Relaxed structures: Mo2Se3Te

One point defect at a time was put into Mo2Se3Te: Se vacancy (site 1 of 3); Se vacancy (site 2 of 3); Se vacancy (site 3 of 3). The perfect cell has 24 atoms. Its lattice was held, and the atoms relaxed.

A neutral Se vacancy (site 1 of 3) in Mo2Se3Te (P3m1), 24-atom cell, relaxed in PBE+D3(BJ):
{"group": "P3m1", "cell": {"a": 6.662, "c": 12.969}, "sites": [["Mo", "1a", 0, 0, 0.261], ["Mo", "1c", "2/3", "1/3", 0.7463], ["Mo", "3d", 0.0002, 0.5001, 0.2603], ["Mo", "3d", 0.1627, 0.3254, 0.7462], ["Se", "1a", 0, 0, 0.6186], ["Se", "1c", "2/3", "1/3", 0.3866], ["Se", "3d", 0.0061, 0.503, 0.6197], ["Se", "3d", 0.1669, 0.3337, 0.3868], ["Se", "3d", 0.5007, 0.0014, 0.8733], ["Te", "1c", "2/3", "1/3", 0.114], ["Te", "3d", 0.1661, 0.3323, 0.1138]]}

A neutral Se vacancy (site 2 of 3) in Mo2Se3Te (P3m1), 24-atom cell, relaxed in PBE+D3(BJ):
{"group": "P3m1", "cell": {"a": 6.662, "c": 12.969}, "sites": [["Mo", "1a", 0, 0, 0.7457], ["Mo", "1b", "1/3", "2/3", 0.2626], ["Mo", "3d", 0, 0.5, 0.745], ["Mo", "3d", 0.3211, 0.1606, 0.261], ["Se", "1b", "1/3", "2/3", 0.6172], ["Se", "1b", "1/3", "2/3", 0.8726], ["Se", "3d", 0.3323, 0.1662, 0.6174], ["Se", "3d", 0.334, 0.167, 0.8728], ["Se", "3d", 0.5001, 0.0001, 0.3869], ["Te", "1a", 0, 0, 0.112], ["Te", "3d", 0.5023, 0.0045, 0.1178]]}

A neutral Se vacancy (site 3 of 3) in Mo2Se3Te (P3m1), 24-atom cell, relaxed in PBE+D3(BJ):
{"group": "P3m1", "cell": {"a": 6.662, "c": 12.969}, "sites": [["Mo", "1a", 0, 0, 0.2614], ["Mo", "1c", "2/3", "1/3", 0.7454], ["Mo", "3d", 0.0002, 0.5001, 0.2617], ["Mo", "3d", 0.1631, 0.3262, 0.7453], ["Se", "1a", 0, 0, 0.8723], ["Se", "1c", "2/3", "1/3", 0.3879], ["Se", "3d", 0.0059, 0.503, 0.8718], ["Se", "3d", 0.1664, 0.3327, 0.388], ["Se", "3d", 0.5009, 0.0018, 0.6181], ["Te", "1c", "2/3", "1/3", 0.1152], ["Te", "3d", 0.1667, 0.3335, 0.115]]}
